Computed properties of InGa5P6 (R3)

The starting structure is that of GaP (P6_3mc), with 1/6 of the Ga replaced by In in one ordered arrangement.

The geometry is from PBEsol (VASP, 520 eV cutoff) under symmetry constraints. Single-point runs followed with the hybrid HSE06@PBE (GPAW) and r2SCAN (GPAW). Values from the machine-learned potential SevenNet-0 follow a separate relaxation.

Computing times, on virtual CPUs of a shared server
Method | k-points | One run
PBEsol (VASP) | 4×4×4 | not given
r2SCAN (GPAW) | 4×4×4 | 16 min on 4 CPUs
HSE06@PBE (GPAW) | 3×3×3 | 1.9 min on 2 CPUs
SevenNet-0 | n/a | under 1 s on 1 CPU
One run is the wall time to compute the 12-atom cell from scratch, at fixed geometry with those k-points, plus any analysis of its bands, orbitals and charges, which differs between methods.

The formation energy's elemental references include orthorhombic P.

Property | Method and value
Band gap (eV) | PBEsol gives 1.18, HSE06@PBE gives 2.02, r2SCAN gives 1.68
Formation energy (eV/atom) | PBEsol gives −0.353, SevenNet-0 gives −0.381
Volume per atom (Å³) | PBEsol gives 20.89, SevenNet-0 gives 21.68
Bulk modulus (GPa) | SevenNet-0 gives 72
Harmonic-mean electron mass (m_e) | PBEsol gives 0.157
Harmonic-mean hole mass (m_e) | PBEsol gives 0.24

In PBEsol the gap is direct; the valence edge is mainly P p; the conduction edge is mainly Ga s and P s.

At 0 K, SevenNet-0 finds no imaginary vibration at the zone centre.

The crystal is trigonal (R3). Its primitive cell in POSCAR format:
InGa5P6
1.0
3.3632 1.9418 6.3976
-3.3632 1.9418 6.3976
0 -3.8835 6.3976
P Ga In
6 5 1
Direct
0.7274 0.0233 0.3802
0.8779 0.8779 0.8779
0.0233 0.3802 0.7274
0.2031 0.2031 0.2031
0.3802 0.7274 0.0233
0.5399 0.5399 0.5399
0.8341 0.1619 0.5041
0.0019 0.0019 0.0019
0.1619 0.5041 0.8341
0.5041 0.8341 0.1619
0.6642 0.6642 0.6642
0.3339 0.3339 0.3339

In has 4 P at 2.51 Å; Ga has 4 P at 2.34 to 2.39 Å.